Relaxed structures: In3N2Sb

A uniaxial stress strained In3N2Sb along [0001]. Positive strain is tensile. Indices refer to the conventional cell of the ordered crystal (P31m). The atoms and the rest of the lattice relaxed, so that the only stress is the imposed one.

In3N2Sb (P31m), -1% uniaxial strain along [0001], relaxed in r2SCAN (VASP):
{"group": "P31m", "cell": {"a": 6.772, "c": 6.313}, "sites": [["In", "1a", 0, 0, 0.0251], ["In", "2b", "1/3", "2/3", 0.9273], ["In", "3c", 0, 0.7226, 0.5382], ["N", "1a", 0, 0, 0.3775], ["N", "3c", 0, 0.6863, 0.8806], ["Sb", "2b", "1/3", "2/3", 0.3651]]}

In3N2Sb (P31m), -1% uniaxial strain along [0001], relaxed in PBEsol (VASP):
{"group": "P31m", "cell": {"a": 6.727, "c": 6.305}, "sites": [["In", "1a", 0, 0, 0.0257], ["In", "2b", "1/3", "2/3", 0.9247], ["In", "3c", 0, 0.7227, 0.5402], ["N", "1a", 0, 0, 0.377], ["N", "3c", 0, 0.6862, 0.8818], ["Sb", "2b", "1/3", "2/3", 0.3629]]}

In3N2Sb (P31m), +1% uniaxial strain along [0001], relaxed in r2SCAN (VASP):
{"group": "P31m", "cell": {"a": 6.731, "c": 6.44}, "sites": [["In", "1a", 0, 0, 0.0268], ["In", "2b", "1/3", "2/3", 0.9304], ["In", "3c", 0, 0.7218, 0.5402], ["N", "1a", 0, 0, 0.3778], ["N", "3c", 0, 0.6859, 0.8778], ["Sb", "2b", "1/3", "2/3", 0.3623]]}

In3N2Sb (P31m), +1% uniaxial strain along [0001], relaxed in PBEsol (VASP):
{"group": "P31m", "cell": {"a": 6.683, "c": 6.433}, "sites": [["In", "1a", 0, 0, 0.0274], ["In", "2b", "1/3", "2/3", 0.9273], ["In", "3c", 0, 0.7219, 0.5428], ["N", "1a", 0, 0, 0.3773], ["N", "3c", 0, 0.686, 0.8791], ["Sb", "2b", "1/3", "2/3", 0.3596]]}

In3N2Sb (P31m), +2% uniaxial strain along [0001], relaxed in r2SCAN (VASP):
{"group": "P31m", "cell": {"a": 6.712, "c": 6.504}, "sites": [["In", "1a", 0, 0, 0.0274], ["In", "2b", "1/3", "2/3", 0.9315], ["In", "3c", 0, 0.7214, 0.5413], ["N", "1a", 0, 0, 0.3783], ["N", "3c", 0, 0.6857, 0.8766], ["Sb", "2b", "1/3", "2/3", 0.3608]]}

In3N2Sb (P31m), +2% uniaxial strain along [0001], relaxed in PBEsol (VASP):
{"group": "P31m", "cell": {"a": 6.662, "c": 6.496}, "sites": [["In", "1a", 0, 0, 0.0278], ["In", "2b", "1/3", "2/3", 0.9283], ["In", "3c", 0, 0.7215, 0.5439], ["N", "1a", 0, 0, 0.3778], ["N", "3c", 0, 0.6859, 0.8779], ["Sb", "2b", "1/3", "2/3", 0.3582]]}

In3N2Sb (P31m), +2% uniaxial strain along [0001], other dimensions held, relaxed in r2SCAN (VASP):
{"group": "P31m", "cell": {"a": 6.752, "c": 6.504}, "sites": [["In", "1a", 0, 0, 0.0264], ["In", "2b", "1/3", "2/3", 0.9317], ["In", "3c", 0, 0.7216, 0.5406], ["N", "1a", 0, 0, 0.3789], ["N", "3c", 0, 0.6858, 0.8765], ["Sb", "2b", "1/3", "2/3", 0.3622]]}

In3N2Sb (P31m), +2% uniaxial strain along [0001], other dimensions held, relaxed in PBEsol (VASP):
{"group": "P31m", "cell": {"a": 6.705, "c": 6.496}, "sites": [["In", "1a", 0, 0, 0.0267], ["In", "2b", "1/3", "2/3", 0.9286], ["In", "3c", 0, 0.7217, 0.5431], ["N", "1a", 0, 0, 0.3785], ["N", "3c", 0, 0.6859, 0.8777], ["Sb", "2b", "1/3", "2/3", 0.3597]]}
